Monoclinic In2AlPAs2 from first principles

In2AlPAs2 was modelled from Ga2AlPAs2 (Pm; itself made from GaAs by substitution) by replacing Ga by In.

How was it computed?
We optimised the atoms and lattice with plane-wave PBEsol in VASP, keeping the symmetry. We then ran the hybrid HSE06@PBE (GPAW) on the result. For comparison we relaxed it with the machine-learned potential PET-MAD-S 1.6.

Computing times, on virtual CPUs of a shared server
Method | k-points | One run
PBEsol (VASP) | 4×7×3 | not given
rSCAN (GPAW) | 4×7×3 | 3.9 min on 6 CPUs
HSE06@PBE (GPAW) | 2×4×2 | 2.2 min on 4 CPUs
PET-MAD-S 1.6 | n/a | under 1 s on 1 CPU
One run is the wall time to compute the 12-atom cell from scratch, at fixed geometry with those k-points, plus any analysis of its bands, orbitals and charges, which differs between methods.

The formation energy's elemental references include orthorhombic P.

Where are the atoms?
data_In2AlPAs2
_symmetry_space_group_name_H-M 'Pm'
_symmetry_Int_Tables_number 6
_cell_length_a 7.198
_cell_length_b 4.157
_cell_length_c 10.195
_cell_angle_alpha 90
_cell_angle_beta 90.03
_cell_angle_gamma 90
loop_
_atom_site_label
_atom_site_fract_x
_atom_site_fract_y
_atom_site_fract_z
Al1 0.6593 0 0.3364
Al2 0.1739 0.5 0.331
P1 0.3317 0 0.3997
P2 0.1681 0.5 0.0991
In1 0.0072 0 0.0128
In2 0.3316 0 0.651
In3 0.4929 0.5 0.0047
In4 0.8348 0.5 0.6618
As1 0.0034 0 0.7556
As2 0.6655 0 0.0965
As3 0.4967 0.5 0.7479
As4 0.8349 0.5 0.4034

What does the calculation predict?
Band gap (eV): PBEsol gives 0.40, HSE06@PBE gives 1.15
Formation energy (eV/atom): PBEsol gives −0.267, PET-MAD-S 1.6 gives −0.443
Volume per atom (Å³): PBEsol gives 25.42, PET-MAD-S 1.6 gives 25.61
Bulk modulus (GPa): PET-MAD-S 1.6 gives 63

In PBEsol the gap is direct; the valence edge is mainly As p; the conduction edge is mainly In s and As s. The tight-binding model GFN1-xTB has no result, as it failed a test of convergence.

What is known of its stability?
At 0 K, PET-MAD-S 1.6 finds no imaginary vibration in a supercell of 24 atoms.